Relaxed structures: Ni2Se3

In Ni2Se3, every Se atom was replaced by S or Te. Each began in the structure of Ni2Se3, and the atoms and the lattice relaxed within its symmetry.

Ni2Se3 (R-3), relaxed in r2SCAN+rVV10:
{"group": "R-3", "cell": {"a": 6.182, "c": 15.468}, "sites": [["Ni", "3a", 0, 0, 0], ["Ni", "3b", 0, 0, 0.5], ["Ni", "6c", 0, 0, 0.1707], ["Se", "18f", 0.0006, 0.3361, 0.2474]]}

Ni2S3 (R-3), relaxed in r2SCAN (doubtful):
{"group": "R-3", "cell": {"a": 5.815, "c": 15.597}, "sites": [["Ni", "3a", 0, 0, 0], ["Ni", "3b", 0, 0, 0.5], ["Ni", "6c", 0, 0, 0.1737], ["S", "18f", 0.0059, 0.6805, 0.0896]]}

Ni2S3 (R-3), relaxed in PBEsol:
{"group": "R-3", "cell": {"a": 5.831, "c": 14.694}, "sites": [["Ni", "3a", 0, 0, 0], ["Ni", "3b", 0, 0, 0.5], ["Ni", "6c", 0, 0, 0.1739], ["S", "18f", 0.0023, 0.6619, 0.754]]}

Ni2S3 (R-3), relaxed in r2SCAN+rVV10:
{"group": "R-3", "cell": {"a": 5.806, "c": 15.349}, "sites": [["Ni", "3a", 0, 0, 0], ["Ni", "3b", 0, 0, 0.5], ["Ni", "6c", 0, 0, 0.1734], ["S", "18f", 0.0054, 0.3279, 0.0884]]}

Ni2Te3 (R-3), relaxed in PBEsol:
{"group": "R-3", "cell": {"a": 6.709, "c": 15.671}, "sites": [["Ni", "3a", 0, 0, 0], ["Ni", "3b", 0, 0, 0.5], ["Ni", "6c", 0, 0, 0.1668], ["Te", "18f", 0.0002, 0.6611, 0.9157]]}

Ni2Te3 (R-3), relaxed in r2SCAN+rVV10:
{"group": "R-3", "cell": {"a": 6.728, "c": 16.002}, "sites": [["Ni", "3a", 0, 0, 0], ["Ni", "3b", 0, 0, 0.5], ["Ni", "6c", 0, 0, 0.1674], ["Te", "18f", 0.0004, 0.3369, 0.0852]]}

Ni2S3 (R-3), held on the lattice of Ni2Se3, relaxed in r2SCAN:
{"group": "R-3", "cell": {"a": 6.199, "c": 15.668}, "sites": [["Ni", "3a", 0, 0, 0], ["Ni", "3b", 0, 0, 0.5], ["Ni", "6c", 0, 0, 0.1756], ["S", "18f", 0.0063, 0.6919, 0.094]]}

Ni2S3 (R-3), held on the lattice of Ni2Se3, relaxed in PBEsol:
{"group": "R-3", "cell": {"a": 6.191, "c": 14.964}, "sites": [["Ni", "3a", 0, 0, 0], ["Ni", "3b", 0, 0, 0.5], ["Ni", "6c", 0, 0, 0.1763], ["S", "18f", 0.006, 0.317, 0.0936]]}

Ni2S3 (R-3), held on the lattice of Ni2Se3, relaxed in r2SCAN+rVV10:
{"group": "R-3", "cell": {"a": 6.182, "c": 15.467}, "sites": [["Ni", "3a", 0, 0, 0], ["Ni", "3b", 0, 0, 0.5], ["Ni", "6c", 0, 0, 0.1756], ["S", "18f", 0.0062, 0.3165, 0.093]]}
